Relaxed structures: Hf3S2Se2Te2

One point defect at a time was put into Hf3S2Se2Te2: Te-on-S antisite; S-on-Te antisite; Hf vacancy (site 1 of 3). The perfect cell has 27 atoms. Its lattice was held, and the atoms relaxed.

Hf3S2Se2Te2 (C2), relaxed in r2SCAN+D3(BJ) (VASP):
{"group": "C2", "cell": {"a": 6.537, "b": 11.319, "c": 6.534, "beta": 93.68}, "sites": [["Hf", "2a", 0, 0.3282, 0], ["Hf", "2a", 0, 0.675, 0], ["Hf", "2a", 0, 0.9961, 0], ["S", "4c", 0.1842, 0.8352, 0.2078], ["Se", "4c", 0.182, 0.1641, 0.2362], ["Te", "4c", 0.1808, 0.5011, 0.2807]]}

Hf3S2Se2Te2 (C2), relaxed in rev-vdW-DF2 (VASP):
{"group": "C2", "cell": {"a": 6.513, "b": 11.277, "c": 6.476, "beta": 93.32}, "sites": [["Hf", "2a", 0, 0.3283, 0], ["Hf", "2a", 0, 0.6746, 0], ["Hf", "2a", 0, 0.996, 0], ["S", "4c", 0.183, 0.8351, 0.2136], ["Se", "4c", 0.1806, 0.1644, 0.2432], ["Te", "4c", 0.1798, 0.5011, 0.2863]]}

A neutral Te-on-S antisite in Hf3S2Se2Te2 (C2), 27-atom cell, relaxed in r2SCAN+D3(BJ) (VASP):
27
Lattice="-3.0612 -5.6596 -6.4233 -3.0612 5.6596 -6.4233 6.7394 0 -6.7443" pbc="T T T"
Te 2.542 -0.025 -14.95
Te 2.52 3.769 -14.939
Se 2.525 -3.783 -14.655
Te -3.944 0.019 -14.73
Se -0.744 1.835 -14.544
S -0.749 -1.867 -14.353
Hf 3.672 -1.932 -13.159
Hf 0.412 -3.674 -13.032
Hf 0.411 -0.05 -13.033
Hf 0.348 3.714 -13.036
Hf -6.089 0.012 -12.823
S 1.574 -1.867 -11.71
Se 1.561 1.883 -11.566
Te -1.73 0.011 -11.13
Te 2.327 0.037 -8.415
Se -0.905 1.86 -8.019
S -0.953 -1.865 -7.826
Hf 0.204 -3.684 -6.513
Hf 0.206 -0.039 -6.517
Hf 0.212 3.712 -6.503
Hf -3.031 1.94 -6.395
S 1.35 -1.864 -5.184
S -1.924 3.793 -5.112
Se 1.349 1.857 -4.995
Se -1.914 -3.793 -4.904
Te 4.61 -0.013 -4.855
Te -1.943 0.014 -4.63

A neutral Te-on-S antisite in Hf3S2Se2Te2 (C2), 27-atom cell, relaxed in rev-vdW-DF2 (VASP):
27
Lattice="-3.0707 -5.6387 -6.3775 -3.0707 5.6387 -6.3775 6.6952 0 -6.6652" pbc="T T T"
Te 2.494 -0.025 -14.851
Te 2.484 3.752 -14.843
Te -3.971 0.018 -14.655
Se 2.477 -3.773 -14.565
Se -0.77 1.83 -14.469
S -0.782 -1.863 -14.271
Hf 3.621 -1.922 -13.036
Hf 0.371 -3.663 -12.918
Hf 0.371 -0.051 -12.922
Hf 0.301 3.701 -12.918
Hf -6.114 0.015 -12.722
S 1.524 -1.862 -11.566
Se 1.509 1.879 -11.414
Te -1.766 0.012 -11.003
Te 2.303 0.035 -8.377
Se -0.917 1.861 -8
S -0.968 -1.86 -7.801
Hf 0.179 -3.677 -6.46
Hf 0.184 -0.039 -6.464
Hf 0.192 3.7 -6.447
Hf -3.042 1.935 -6.342
S 1.32 -1.857 -5.098
S -1.941 3.778 -5.031
Se 1.317 1.851 -4.903
Se -1.928 -3.777 -4.823
Te 4.57 -0.014 -4.757
Te -1.96 0.014 -4.562

A neutral S-on-Te antisite in Hf3S2Se2Te2 (C2), 27-atom cell, relaxed in r2SCAN+D3(BJ) (VASP):
27
Lattice="-3.0612 -5.6596 -6.4233 -3.0612 5.6596 -6.4233 6.7394 0 -6.7443" pbc="T T T"
Te -3.988 0.012 -14.776
Se 2.552 -3.771 -14.681
Se -0.703 1.829 -14.583
S 2.584 0.018 -14.49
S 2.531 3.767 -14.497
S -0.728 -1.841 -14.398
Hf 3.648 -1.889 -13.183
Hf 3.649 1.932 -13.178
Hf 0.418 -3.671 -13.089
Hf 0.469 -0.041 -13.087
Hf 0.415 3.708 -13.089
S 1.559 -1.887 -11.725
Se 1.535 1.879 -11.539
Te -1.733 0.009 -11.19
Te 2.35 0.011 -8.454
Se -0.976 1.85 -8.052
S -0.991 -1.862 -7.867
Hf 0.195 -3.681 -6.558
Hf 0.195 -0.042 -6.563
Hf 0.203 3.717 -6.558
Hf -3.055 5.612 -6.424
S 1.361 -1.869 -5.256
Se 1.343 1.859 -5.067
S -1.901 3.782 -5.124
Se -1.918 -3.794 -4.932
Te 4.59 0.012 -4.873
Te -1.908 0.011 -4.614

A neutral S-on-Te antisite in Hf3S2Se2Te2 (C2), 27-atom cell, relaxed in rev-vdW-DF2 (VASP):
27
Lattice="-3.0707 -5.6387 -6.3775 -3.0707 5.6387 -6.3775 6.6952 0 -6.6652" pbc="T T T"
Te -4.015 0.011 -14.697
Se 2.508 -3.76 -14.591
Se -0.739 1.825 -14.503
S 2.536 0.018 -14.396
S 2.488 3.758 -14.401
S -0.766 -1.837 -14.313
Hf 3.594 -1.883 -13.066
Hf 3.598 1.923 -13.059
Hf 0.378 -3.662 -12.973
Hf 0.426 -0.04 -12.979
Hf 0.375 3.697 -12.974
S 1.51 -1.88 -11.585
Se 1.483 1.872 -11.395
Te -1.772 0.009 -11.059
Te 2.323 0.011 -8.411
Se -0.985 1.849 -8.03
S -1.002 -1.859 -7.84
Hf 0.174 -3.67 -6.5
Hf 0.174 -0.042 -6.504
Hf 0.185 3.705 -6.498
Hf -3.061 5.59 -6.372
S 1.332 -1.861 -5.169
Se 1.313 1.853 -4.973
S -1.919 3.765 -5.045
Se -1.936 -3.776 -4.847
Te 4.55 0.011 -4.777
Te -1.927 0.01 -4.548

A neutral Hf vacancy (site 1 of 3) in Hf3S2Se2Te2 (C2), 27-atom cell, relaxed in r2SCAN+D3(BJ) (VASP) (doubtful: the cell, or its vacuum, may be too small for this result):
{"group": "C2", "cell": {"a": 14.231, "b": 11.319, "c": 9.534, "beta": 109.54}, "sites": [["Hf", "2b", 0, 0.0175, 0.5], ["Hf", "2b", 0, 0.642, 0.5], ["Hf", "4c", 0.161, 0.5067, 0.8321], ["Hf", "4c", 0.1619, 0.1553, 0.8338], ["Hf", "4c", 0.1631, 0.8372, 0.8318], ["S", "4c", 0.0306, 0.9963, 0.7794], ["S", "4c", 0.1302, 0.4935, 0.5697], ["S", "4c", 0.2088, 0.4984, 0.1206], ["Se", "4c", 0.0222, 0.6711, 0.7906], ["Se", "4c", 0.134, 0.1793, 0.5563], ["Se", "4c", 0.2006, 0.1684, 0.13], ["Te", "4c", 0.0054, 0.3326, 0.8515], ["Te", "4c", 0.1495, 0.8313, 0.5252], ["Te", "4c", 0.184, 0.8315, 0.141]]}

A neutral Hf vacancy (site 1 of 3) in Hf3S2Se2Te2 (C2), 27-atom cell, relaxed in rev-vdW-DF2 (VASP) (doubtful: the cell, or its vacuum, may be too small for this result):
{"group": "C2", "cell": {"a": 14.156, "b": 11.277, "c": 9.447, "beta": 109.16}, "sites": [["Hf", "2b", 0, 0.0166, 0.5], ["Hf", "2b", 0, 0.6429, 0.5], ["Hf", "4c", 0.1623, 0.5063, 0.8312], ["Hf", "4c", 0.1633, 0.1557, 0.8326], ["Hf", "4c", 0.1641, 0.8372, 0.832], ["S", "4c", 0.0302, 0.9965, 0.7821], ["S", "4c", 0.1317, 0.4933, 0.5652], ["S", "4c", 0.206, 0.498, 0.1219], ["Se", "4c", 0.0215, 0.6707, 0.7938], ["Se", "4c", 0.1354, 0.1798, 0.5512], ["Se", "4c", 0.1975, 0.1687, 0.1316], ["Te", "4c", 0.0053, 0.3324, 0.8475], ["Te", "4c", 0.1513, 0.8313, 0.5221], ["Te", "4c", 0.1809, 0.8317, 0.1428]]}
